Relaxed structures: ZrVMn4

One point defect at a time was put into ZrVMn4: V-on-Mn antisite; Zr vacancy. The perfect cell has 24 atoms. Its lattice was held, and the atoms relaxed.

ZrVMn4 (F-43m), spin-polarized, relaxed in PBEsol:
{"group": "F-43m", "cell": {"a": 6.722}, "sites": [["Mn", "16e", 0.1244, 0.1244, 0.6244], ["V", "4c", 0.25, 0.25, 0.25], ["Zr", "4a", 0, 0, 0]]}

A neutral V-on-Mn antisite in ZrVMn4 (F-43m), 24-atom cell, spin-polarized, relaxed in PBEsol:
{"group": "R3m", "cell": {"a": 9.507, "c": 11.643}, "sites": [["Mn", "9b", 0.0844, 0.1688, 0.543], ["Mn", "9b", 0.1668, 0.3335, 0.709], ["Mn", "9b", 0.1681, 0.084, 0.2066], ["Mn", "18c", 0.0013, 0.2504, 0.8749], ["V", "3a", 0, 0, 0.3775], ["V", "3a", 0, 0, 0.751], ["V", "9b", 0.0026, 0.5013, 0.7496], ["Zr", "3a", 0, 0, 0.9989], ["Zr", "9b", 0.1679, 0.3358, 0.3329]]}

A neutral Zr vacancy in ZrVMn4 (F-43m), 24-atom cell, spin-polarized, relaxed in PBEsol:
{"group": "P-43m", "cell": {"a": 6.722}, "sites": [["Mn", "4e", 0.3771, 0.3771, 0.6229], ["Mn", "12i", 0.1199, 0.1199, 0.6335], ["V", "4e", 0.2307, 0.2307, 0.2307], ["Zr", "3c", 0, 0.5, 0.5]]}
